Relaxed structures: Mg4Sn3

Hydrostatic pressure was applied to Mg4Sn3. The atoms and the lattice relaxed at each pressure.

Mg4Sn3 (Immm), relaxed in HISS (our DFT code) (doubtful: the k-mesh, or the interpolation on it, may be too coarse):
{"group": "Immm", "cell": {"a": 3.389, "b": 4.32, "c": 22.296}, "sites": [["Mg", "4i", 0, 0, 0.2878], ["Mg", "4i", 0, 0, 0.4282], ["Sn", "2a", 0, 0, 0], ["Sn", "4i", 0, 0, 0.1484]]}

Mg4Sn3 (Immm), relaxed in LDA (CP2K) (doubtful: the k-mesh, or the interpolation on it, may be too coarse):
{"group": "Immm", "cell": {"a": 3.252, "b": 4.285, "c": 22.983}, "sites": [["Mg", "4i", 0, 0, 0.2862], ["Mg", "4i", 0, 0, 0.4268], ["Sn", "2a", 0, 0, 0], ["Sn", "4i", 0, 0, 0.1495]]}

Mg4Sn3 (Immm), at 0.5 GPa, relaxed in r2SCAN (our DFT code) (doubtful: the k-mesh, or the interpolation on it, may be too coarse):
{"group": "Immm", "cell": {"a": 3.261, "b": 4.32, "c": 22.908}, "sites": [["Mg", "4i", 0, 0, 0.2868], ["Mg", "4i", 0, 0, 0.4274], ["Sn", "2a", 0, 0, 0], ["Sn", "4i", 0, 0, 0.1499]]}

Mg4Sn3 (Immm), at 0.5 GPa, relaxed in PBEsol (our DFT code) (doubtful: the k-mesh, or the interpolation on it, may be too coarse):
{"group": "Immm", "cell": {"a": 3.247, "b": 4.298, "c": 22.901}, "sites": [["Mg", "4i", 0, 0, 0.2864], ["Mg", "4i", 0, 0, 0.4273], ["Sn", "2a", 0, 0, 0], ["Sn", "4i", 0, 0, 0.1491]]}

Mg4Sn3 (Immm), at 0.5 GPa, relaxed in HISS (our DFT code) (doubtful: the k-mesh, or the interpolation on it, may be too coarse):
{"group": "Immm", "cell": {"a": 3.376, "b": 4.307, "c": 22.219}, "sites": [["Mg", "4i", 0, 0, 0.2878], ["Mg", "4i", 0, 0, 0.4283], ["Sn", "2a", 0, 0, 0], ["Sn", "4i", 0, 0, 0.1483]]}

Mg4Sn3 (Immm), at 0.5 GPa, relaxed in HSE06 (our DFT code) (doubtful: the k-mesh, or the interpolation on it, may be too coarse):
{"group": "Immm", "cell": {"a": 3.381, "b": 4.308, "c": 22.282}, "sites": [["Mg", "4i", 0, 0, 0.2875], ["Mg", "4i", 0, 0, 0.4281], ["Sn", "2a", 0, 0, 0], ["Sn", "4i", 0, 0, 0.1482]]}

Mg4Sn3 (Immm), at 0.5 GPa, relaxed in LDA (CP2K) (doubtful: the k-mesh, or the interpolation on it, may be too coarse):
{"group": "Immm", "cell": {"a": 3.24, "b": 4.27, "c": 22.906}, "sites": [["Mg", "4i", 0, 0, 0.2862], ["Mg", "4i", 0, 0, 0.4269], ["Sn", "2a", 0, 0, 0], ["Sn", "4i", 0, 0, 0.1494]]}

Mg4Sn3 (Immm), at 1 GPa, relaxed in r2SCAN (our DFT code) (doubtful: the k-mesh, or the interpolation on it, may be too coarse):
{"group": "Immm", "cell": {"a": 3.25, "b": 4.308, "c": 22.825}, "sites": [["Mg", "4i", 0, 0, 0.2867], ["Mg", "4i", 0, 0, 0.4274], ["Sn", "2a", 0, 0, 0], ["Sn", "4i", 0, 0, 0.1498]]}

Mg4Sn3 (Immm), at 1 GPa, relaxed in PBEsol (our DFT code) (doubtful: the k-mesh, or the interpolation on it, may be too coarse):
{"group": "Immm", "cell": {"a": 3.236, "b": 4.283, "c": 22.828}, "sites": [["Mg", "4i", 0, 0, 0.2863], ["Mg", "4i", 0, 0, 0.4273], ["Sn", "2a", 0, 0, 0], ["Sn", "4i", 0, 0, 0.1491]]}

Mg4Sn3 (Immm), at 1 GPa, relaxed in HISS (our DFT code) (doubtful: the k-mesh, or the interpolation on it, may be too coarse):
{"group": "Immm", "cell": {"a": 3.365, "b": 4.292, "c": 22.156}, "sites": [["Mg", "4i", 0, 0, 0.2877], ["Mg", "4i", 0, 0, 0.4283], ["Sn", "2a", 0, 0, 0], ["Sn", "4i", 0, 0, 0.1483]]}

Mg4Sn3 (Immm), at 1 GPa, relaxed in HSE06 (our DFT code) (doubtful: the k-mesh, or the interpolation on it, may be too coarse):
{"group": "Immm", "cell": {"a": 3.371, "b": 4.292, "c": 22.221}, "sites": [["Mg", "4i", 0, 0, 0.2875], ["Mg", "4i", 0, 0, 0.4281], ["Sn", "2a", 0, 0, 0], ["Sn", "4i", 0, 0, 0.1482]]}

Mg4Sn3 (Immm), at 1 GPa, relaxed in LDA (CP2K) (doubtful: the k-mesh, or the interpolation on it, may be too coarse):
{"group": "Immm", "cell": {"a": 3.23, "b": 4.257, "c": 22.827}, "sites": [["Mg", "4i", 0, 0, 0.2862], ["Mg", "4i", 0, 0, 0.4269], ["Sn", "2a", 0, 0, 0], ["Sn", "4i", 0, 0, 0.1493]]}

Mg4Sn3 (Immm), at 1.5 GPa, relaxed in r2SCAN (our DFT code) (doubtful: the k-mesh, or the interpolation on it, may be too coarse):
{"group": "Immm", "cell": {"a": 3.241, "b": 4.296, "c": 22.746}, "sites": [["Mg", "4i", 0, 0, 0.2867], ["Mg", "4i", 0, 0, 0.4274], ["Sn", "2a", 0, 0, 0], ["Sn", "4i", 0, 0, 0.1497]]}

Mg4Sn3 (Immm), at 1.5 GPa, relaxed in PBEsol (our DFT code) (doubtful: the k-mesh, or the interpolation on it, may be too coarse):
{"group": "Immm", "cell": {"a": 3.227, "b": 4.27, "c": 22.751}, "sites": [["Mg", "4i", 0, 0, 0.2863], ["Mg", "4i", 0, 0, 0.4273], ["Sn", "2a", 0, 0, 0], ["Sn", "4i", 0, 0, 0.149]]}

Mg4Sn3 (Immm), at 1.5 GPa, relaxed in HISS (our DFT code) (doubtful: the k-mesh, or the interpolation on it, may be too coarse):
{"group": "Immm", "cell": {"a": 3.355, "b": 4.277, "c": 22.09}, "sites": [["Mg", "4i", 0, 0, 0.2877], ["Mg", "4i", 0, 0, 0.4282], ["Sn", "2a", 0, 0, 0], ["Sn", "4i", 0, 0, 0.1483]]}

Mg4Sn3 (Immm), at 1.5 GPa, relaxed in HSE06 (our DFT code) (doubtful: the k-mesh, or the interpolation on it, may be too coarse):
{"group": "Immm", "cell": {"a": 3.361, "b": 4.277, "c": 22.151}, "sites": [["Mg", "4i", 0, 0, 0.2874], ["Mg", "4i", 0, 0, 0.4281], ["Sn", "2a", 0, 0, 0], ["Sn", "4i", 0, 0, 0.1482]]}

Mg4Sn3 (Immm), at 1.5 GPa, relaxed in LDA (CP2K) (doubtful: the k-mesh, or the interpolation on it, may be too coarse):
{"group": "Immm", "cell": {"a": 3.219, "b": 4.244, "c": 22.753}, "sites": [["Mg", "4i", 0, 0, 0.2862], ["Mg", "4i", 0, 0, 0.4269], ["Sn", "2a", 0, 0, 0], ["Sn", "4i", 0, 0, 0.1493]]}

Mg4Sn3 (Immm), at 2 GPa, relaxed in r2SCAN (our DFT code) (doubtful: the k-mesh, or the interpolation on it, may be too coarse):
{"group": "Immm", "cell": {"a": 3.231, "b": 4.285, "c": 22.67}, "sites": [["Mg", "4i", 0, 0, 0.2867], ["Mg", "4i", 0, 0, 0.4274], ["Sn", "2a", 0, 0, 0], ["Sn", "4i", 0, 0, 0.1496]]}

Mg4Sn3 (Immm), at 2 GPa, relaxed in PBEsol (our DFT code) (doubtful: the k-mesh, or the interpolation on it, may be too coarse):
{"group": "Immm", "cell": {"a": 3.216, "b": 4.258, "c": 22.681}, "sites": [["Mg", "4i", 0, 0, 0.2863], ["Mg", "4i", 0, 0, 0.4273], ["Sn", "2a", 0, 0, 0], ["Sn", "4i", 0, 0, 0.1489]]}

Mg4Sn3 (Immm), at 2 GPa, relaxed in HISS (our DFT code) (doubtful: the k-mesh, or the interpolation on it, may be too coarse):
{"group": "Immm", "cell": {"a": 3.344, "b": 4.266, "c": 22.03}, "sites": [["Mg", "4i", 0, 0, 0.2877], ["Mg", "4i", 0, 0, 0.4282], ["Sn", "2a", 0, 0, 0], ["Sn", "4i", 0, 0, 0.1483]]}

Mg4Sn3 (Immm), at 2 GPa, relaxed in HSE06 (our DFT code) (doubtful: the k-mesh, or the interpolation on it, may be too coarse):
{"group": "Immm", "cell": {"a": 3.349, "b": 4.265, "c": 22.09}, "sites": [["Mg", "4i", 0, 0, 0.2874], ["Mg", "4i", 0, 0, 0.4281], ["Sn", "2a", 0, 0, 0], ["Sn", "4i", 0, 0, 0.1482]]}

Mg4Sn3 (Immm), at 2 GPa, relaxed in LDA (CP2K) (doubtful: the k-mesh, or the interpolation on it, may be too coarse):
{"group": "Immm", "cell": {"a": 3.209, "b": 4.232, "c": 22.682}, "sites": [["Mg", "4i", 0, 0, 0.2861], ["Mg", "4i", 0, 0, 0.4269], ["Sn", "2a", 0, 0, 0], ["Sn", "4i", 0, 0, 0.1492]]}
